Relaxed structures: LaTaO4

In LaTaO4, one Ta atom in 4 was replaced by Cu or Y. All runs used one cell of 24 atoms, in which the atoms and the lattice relaxed.

Cu substituting for Ta in LaTaO4 (Cmc21), 1 in 4, relaxed in HSE06:
24
Lattice="-3.9208 -0.1011 -5.5757 3.8947 -0.0956 -5.558 -1.959 -7.2195 -0.134" pbc="T T T"
O -1.998 -6.209 -10.611
La -1.98 -4.829 -8.367
Ta -1.746 -1.301 -8.091
O 0.057 -0.963 -7.911
O 0.085 -5.177 -7.172
O -4.011 -4.92 -6.957
O 1.655 -2.904 -6.976
O -1.801 -2.921 -6.915
O -2.301 -0.526 -6.35
O 2.229 -0.622 -6.273
O -1.968 -6.174 -5.716
La -3.975 -2.539 -5.748
Ta 0.01 -6.062 -5.55
Ta -3.951 -6.127 -5.406
La -0.028 -2.048 -5.231
O -0.043 -4.376 -4.498
O -3.898 -4.505 -4.327
O -2.156 -2.395 -3.977
O 2.054 -2.45 -3.969
O -3.504 -7.107 -3.754
O -0.372 -6.909 -3.668
La -1.914 -4.698 -2.969
O -0.153 -1.9 -2.616
Cu -1.926 -1.342 -2.49

Cu substituting for Ta in LaTaO4 (Cmc21), 1 in 4, relaxed in PBEsol:
24
Lattice="-3.8933 -0.0971 -5.5525 3.8782 -0.1016 -5.5422 -1.9387 -7.1756 -0.1337" pbc="T T T"
O -1.975 -6.196 -10.547
La -1.963 -4.833 -8.34
Ta -1.787 -1.314 -8.071
O 0.045 -0.955 -7.879
O 0.097 -5.127 -7.154
O -3.983 -4.872 -6.928
O -1.764 -2.94 -6.879
O 1.651 -2.905 -6.936
O -2.306 -0.544 -6.306
O 2.239 -0.621 -6.248
O -1.949 -6.162 -5.727
La -3.937 -2.531 -5.723
Ta 0.023 -6.023 -5.526
Ta -3.914 -6.097 -5.388
La -0.021 -2.028 -5.242
O -0.024 -4.334 -4.481
O -3.878 -4.473 -4.297
O 2.063 -2.462 -3.982
O -2.133 -2.379 -3.997
O -3.462 -7.028 -3.71
O -0.379 -6.838 -3.641
La -1.896 -4.628 -2.964
O -0.058 -1.881 -2.618
Cu -1.905 -1.323 -2.478

Cu substituting for Ta in LaTaO4 (Cmc21), 1 in 4, relaxed in r2SCAN:
24
Lattice="-3.9175 -0.0977 -5.5935 3.8974 -0.0998 -5.5798 -1.9518 -7.2082 -0.1342" pbc="T T T"
O -1.99 -6.222 -10.649
La -1.977 -4.868 -8.395
Ta -1.776 -1.315 -8.129
O 0.046 -0.949 -7.945
O 0.09 -5.154 -7.188
O -4.007 -4.911 -6.972
O 1.655 -2.907 -6.994
O -1.782 -2.942 -6.944
O -2.291 -0.538 -6.361
O 2.234 -0.613 -6.303
La -3.963 -2.527 -5.759
O -1.962 -6.185 -5.743
Ta 0.017 -6.05 -5.566
Ta -3.944 -6.122 -5.428
La -0.024 -2.038 -5.272
O -0.03 -4.365 -4.514
O -3.899 -4.502 -4.337
O 2.07 -2.455 -3.999
O -2.153 -2.384 -4.007
O -3.504 -7.063 -3.739
O -0.363 -6.883 -3.673
La -1.913 -4.673 -2.976
O -0.093 -1.877 -2.623
Cu -1.92 -1.33 -2.499

Cu substituting for Ta in LaTaO4 (Cmc21), 1 in 4, relaxed in HISS:
24
Lattice="-3.9138 -0.0989 -5.5654 3.89 -0.1008 -5.5491 -1.9492 -7.1763 -0.1361" pbc="T T T"
O -1.986 -6.181 -10.603
La -1.971 -4.823 -8.351
Ta -1.732 -1.301 -8.078
O 0.061 -0.967 -7.902
O 0.091 -5.14 -7.151
O 1.664 -2.887 -6.99
O -3.998 -4.887 -6.938
O -1.794 -2.903 -6.909
O 2.211 -0.622 -6.269
O -2.286 -0.525 -6.339
O -1.958 -6.145 -5.703
La -3.965 -2.515 -5.733
Ta 0.015 -6.033 -5.544
Ta -3.941 -6.09 -5.393
La -0.017 -2.039 -5.237
O -0.034 -4.354 -4.491
O -3.885 -4.474 -4.323
O -2.144 -2.369 -3.954
O 2.054 -2.432 -3.967
O -3.504 -7.049 -3.737
O -0.359 -6.863 -3.657
La -1.905 -4.713 -2.967
O -0.177 -1.872 -2.612
Cu -1.921 -1.331 -2.488

Y substituting for Ta in LaTaO4 (Cmc21), 1 in 4, relaxed in HSE06:
24
Lattice="-3.9264 0.1164 -5.8297 3.9568 0.013 -5.8507 -1.8736 -7.2815 0.0904" pbc="T T T"
La -1.94 -4.832 -8.744
Ta -1.902 -1.227 -8.71
O -0.141 -0.95 -7.982
O -1.938 -2.808 -7.509
O 1.933 -2.977 -7.418
O -3.747 -4.899 -7.046
O -0.052 -4.867 -6.984
O 2.3 -0.366 -6.47
La -3.986 -2.328 -6.196
O -2.233 -0.455 -6.207
La 0.03 -2.642 -6.024
Ta -3.83 -6.052 -5.51
Ta 0.086 -6.033 -5.475
O -1.859 -6.188 -5.278
O 2.136 -5.64 -5.343
O -2.379 -2.671 -4.439
O 2.131 -2.367 -4.406
O -0.01 -4.361 -4.279
O -3.272 -3.815 -4.269
O 0.278 -6.812 -3.576
O -3.914 -6.271 -3.549
Y -2.058 -1.092 -2.764
La -1.846 -5.026 -2.728
O 0.136 -1.157 -2.653

Y substituting for Ta in LaTaO4 (Cmc21), 1 in 4, relaxed in PBEsol:
24
Lattice="-3.9264 0.1259 -5.7756 3.9457 0.0135 -5.789 -1.8615 -7.1968 0.0949" pbc="T T T"
La -1.918 -4.701 -8.699
Ta -1.899 -1.181 -8.573
O -0.128 -0.918 -7.842
O -1.933 -2.761 -7.38
O 1.915 -2.966 -7.343
O -3.715 -4.779 -6.996
O -0.073 -4.796 -6.932
O 2.305 -0.4 -6.392
O -2.267 -0.422 -6.234
La -4.004 -2.305 -6.136
La 0.033 -2.576 -5.931
Ta -3.811 -5.947 -5.473
Ta 0.086 -5.956 -5.422
O 2.132 -5.538 -5.345
O -1.853 -6.167 -5.211
O -2.387 -2.644 -4.408
O 2.151 -2.39 -4.306
O -0.034 -4.29 -4.228
O -3.253 -3.824 -4.218
O 0.325 -6.711 -3.517
O -3.938 -6.191 -3.518
Y -2.068 -1.088 -2.75
La -1.838 -5.029 -2.659
O 0.12 -1.118 -2.658

Y substituting for Ta in LaTaO4 (Cmc21), 1 in 4, relaxed in r2SCAN:
24
Lattice="-3.9409 0.1221 -5.8437 3.96 0.0199 -5.8569 -1.8781 -7.231 0.0972" pbc="T T T"
La -1.939 -4.763 -8.779
Ta -1.911 -1.191 -8.707
O -0.146 -0.901 -7.982
O -1.95 -2.767 -7.507
O 1.925 -2.97 -7.431
O -3.735 -4.843 -7.057
O -0.077 -4.823 -6.998
O 2.29 -0.383 -6.469
La -4.015 -2.315 -6.202
O -2.242 -0.451 -6.24
La 0.018 -2.572 -6.008
Ta -3.835 -5.996 -5.52
Ta 0.075 -5.977 -5.485
O 2.136 -5.582 -5.391
O -1.865 -6.182 -5.271
O -2.396 -2.652 -4.458
O 2.14 -2.37 -4.379
O -0.031 -4.307 -4.288
O -3.276 -3.832 -4.26
O 0.297 -6.744 -3.577
O -3.948 -6.231 -3.561
Y -2.072 -1.096 -2.777
La -1.847 -5.054 -2.696
O 0.134 -1.084 -2.67

Y substituting for Ta in LaTaO4 (Cmc21), 1 in 4, relaxed in HISS:
24
Lattice="-3.9255 0.1348 -5.8166 3.949 0.0246 -5.8327 -1.8644 -7.2247 0.1084" pbc="T T T"
La -1.923 -4.76 -8.711
Ta -1.903 -1.175 -8.651
O -0.141 -0.893 -7.958
O -1.929 -2.754 -7.468
O 1.922 -2.95 -7.388
O -3.735 -4.816 -7.01
O -0.052 -4.827 -6.956
O 2.281 -0.372 -6.434
O -2.233 -0.41 -6.26
La -3.995 -2.284 -6.169
La 0.036 -2.578 -5.978
Ta -3.814 -5.973 -5.491
Ta 0.09 -5.97 -5.443
O 2.135 -5.591 -5.329
O -1.855 -6.138 -5.249
O -2.383 -2.658 -4.425
O 2.139 -2.344 -4.352
O -0.011 -4.312 -4.264
O -3.258 -3.792 -4.259
O 0.272 -6.737 -3.542
O -3.914 -6.233 -3.547
Y -2.059 -1.089 -2.755
La -1.839 -5.017 -2.695
O 0.13 -1.129 -2.652
